Relaxed structures: ThNF

Biaxial strain was applied to ThNF in the (0001) plane. Positive strain is tensile. The atoms and the rest of the lattice relaxed, so that the only stress is the imposed one.

ThNF (R-3m), relaxed in optPBE-vdW (VASP):
{"group": "R-3m", "cell": {"a": 4.03, "c": 20.491}, "sites": [["F", "6c", 0, 0, 0.3681], ["N", "6c", 0, 0, 0.1224], ["Th", "6c", 0, 0, 0.2385]]}

ThNF (R-3m), +0.75% biaxial strain in the (0001) plane, relaxed in HSE06 (our DFT code):
{"group": "R-3m", "cell": {"a": 4.027, "c": 20.178}, "sites": [["F", "6c", 0, 0, 0.3686], ["N", "6c", 0, 0, 0.1224], ["Th", "6c", 0, 0, 0.2381]]}

ThNF (R-3m), +0.75% biaxial strain in the (0001) plane, relaxed in PBEsol (our DFT code):
{"group": "R-3m", "cell": {"a": 4.003, "c": 20.055}, "sites": [["F", "6c", 0, 0, 0.3688], ["N", "6c", 0, 0, 0.1224], ["Th", "6c", 0, 0, 0.2388]]}

ThNF (R-3m), +0.75% biaxial strain in the (0001) plane, relaxed in r2SCAN (our DFT code):
{"group": "R-3m", "cell": {"a": 4.038, "c": 20.195}, "sites": [["F", "6c", 0, 0, 0.3683], ["N", "6c", 0, 0, 0.1221], ["Th", "6c", 0, 0, 0.2387]]}

ThNF (R-3m), +1.5% biaxial strain in the (0001) plane, relaxed in HSE06 (our DFT code):
{"group": "R-3m", "cell": {"a": 4.057, "c": 20.052}, "sites": [["F", "6c", 0, 0, 0.3688], ["N", "6c", 0, 0, 0.1223], ["Th", "6c", 0, 0, 0.2381]]}

ThNF (R-3m), +1.5% biaxial strain in the (0001) plane, relaxed in PBEsol (our DFT code):
{"group": "R-3m", "cell": {"a": 4.033, "c": 19.928}, "sites": [["F", "6c", 0, 0, 0.369], ["N", "6c", 0, 0, 0.1222], ["Th", "6c", 0, 0, 0.2388]]}

ThNF (R-3m), +1.5% biaxial strain in the (0001) plane, relaxed in r2SCAN (our DFT code):
{"group": "R-3m", "cell": {"a": 4.068, "c": 20.069}, "sites": [["F", "6c", 0, 0, 0.3685], ["N", "6c", 0, 0, 0.122], ["Th", "6c", 0, 0, 0.2387]]}

ThNF (R-3m), +2.25% biaxial strain in the (0001) plane, relaxed in HSE06 (our DFT code) (doubtful: two programs disagree under PBEsol):
{"group": "R-3m", "cell": {"a": 4.087, "c": 19.93}, "sites": [["F", "6c", 0, 0, 0.369], ["N", "6c", 0, 0, 0.1221], ["Th", "6c", 0, 0, 0.2381]]}

ThNF (R-3m), +2.25% biaxial strain in the (0001) plane, relaxed in PBEsol (our DFT code) (doubtful: two programs disagree under PBEsol):
{"group": "R-3m", "cell": {"a": 4.063, "c": 19.809}, "sites": [["F", "6c", 0, 0, 0.3692], ["N", "6c", 0, 0, 0.122], ["Th", "6c", 0, 0, 0.2388]]}

ThNF (R-3m), +2.25% biaxial strain in the (0001) plane, relaxed in r2SCAN (our DFT code) (doubtful: two programs disagree under PBEsol):
{"group": "R-3m", "cell": {"a": 4.098, "c": 19.947}, "sites": [["F", "6c", 0, 0, 0.3688], ["N", "6c", 0, 0, 0.1218], ["Th", "6c", 0, 0, 0.2386]]}

ThNF (R-3m), +2.25% biaxial strain in the (0001) plane, relaxed in optPBE-vdW (VASP):
{"group": "R-3m", "cell": {"a": 4.12, "c": 20.101}, "sites": [["F", "6c", 0, 0, 0.3687], ["N", "6c", 0, 0, 0.1218], ["Th", "6c", 0, 0, 0.2384]]}

ThNF (R-3m), +2.25% biaxial strain in the (0001) plane, other dimensions held, relaxed in HSE06 (our DFT code):
{"group": "R-3m", "cell": {"a": 4.087, "c": 20.31}, "sites": [["F", "6c", 0, 0, 0.3695], ["N", "6c", 0, 0, 0.123], ["Th", "6c", 0, 0, 0.2373]]}

ThNF (R-3m), +2.25% biaxial strain in the (0001) plane, other dimensions held, relaxed in PBEsol (our DFT code):
{"group": "R-3m", "cell": {"a": 4.063, "c": 20.185}, "sites": [["F", "6c", 0, 0, 0.3696], ["N", "6c", 0, 0, 0.1229], ["Th", "6c", 0, 0, 0.238]]}

ThNF (R-3m), +2.25% biaxial strain in the (0001) plane, other dimensions held, relaxed in r2SCAN (our DFT code):
{"group": "R-3m", "cell": {"a": 4.098, "c": 20.325}, "sites": [["F", "6c", 0, 0, 0.369], ["N", "6c", 0, 0, 0.1226], ["Th", "6c", 0, 0, 0.238]]}
